Relaxed structures: Sc2SbSe

Films of Sc2SbSe were cut with (10-10) or (11-20) faces. Each has the bulk's composition, and bare surfaces. Indices refer to the conventional cell of the ordered crystal (R-3m). The in-plane lattice was held at the bulk's, and all atoms relaxed.

The (10-10) surface of Sc2SbSe (R-3m), 10.2 Å film, relaxed in PBEsol:
36
Lattice="3.9418 0 0 0 19.5755 0 0 0 22.1027" pbc="T T F"
Se 1.971 16.107 6.349
Sb 1.971 7.544 6.352
Sc 1.971 2.456 6.892
Sc 1.971 10.5 6.988
Sb 0 12.553 7.281
Sc 0 17.429 7.405
Se 0 3.968 7.559
Sb 1.971 0.042 8.142
Sc 0 8.174 8.341
Sc 1.971 14.36 8.406
Sc 1.971 5.107 8.993
Se 1.971 9.657 9.427
Sc 0 1.992 9.542
Se 0 16.033 9.588
Sc 0 11.334 10.033
Sc 1.971 17.816 10.455
Sb 0 6.519 10.559
Se 1.971 3.263 11.051
Sb 1.971 13.05 11.051
Sb 0 0.006 11.544
Sc 1.971 8.285 11.648
Sc 0 14.767 12.07
Se 0 10.068 12.514
Sc 0 4.533 12.561
Se 1.971 16.443 12.676
Sc 1.971 1.418 13.11
Sc 1.971 11.74 13.697
Sc 0 17.926 13.761
Sb 1.971 6.483 13.961
Se 0 2.557 14.544
Sc 0 8.671 14.698
Sb 0 13.548 14.822
Sc 1.971 15.601 15.114
Sc 1.971 4.069 15.21
Se 1.971 9.994 15.753
Sb 1.971 18.557 15.751

The (11-20) surface of Sc2SbSe (R-3m), 9.9 Å film, relaxed in PBEsol:
20
Lattice="6.9106 -0.0003 0 -2.2481 6.4467 0 0 0 20.8831" pbc="T T F"
Sb -1.124 3.223 6.219
Se 3.455 0 6.518
Sc 1.264 1.668 6.754
Sc 3.399 4.778 6.754
Sc 4.553 1.622 8.386
Sc 0.11 4.824 8.386
Sb 0 0 8.525
Se 2.331 3.223 8.523
Se 3.455 0 10.442
Sc 1.301 1.686 10.442
Sb -1.124 3.223 10.442
Sc 3.361 4.76 10.442
Sb 0 0 12.358
Se 2.331 3.223 12.361
Sc 4.553 1.622 12.497
Sc 0.11 4.824 12.497
Sc 1.264 1.668 14.13
Sc 3.399 4.778 14.13
Se 3.455 0 14.365
Sb -1.124 3.223 14.665
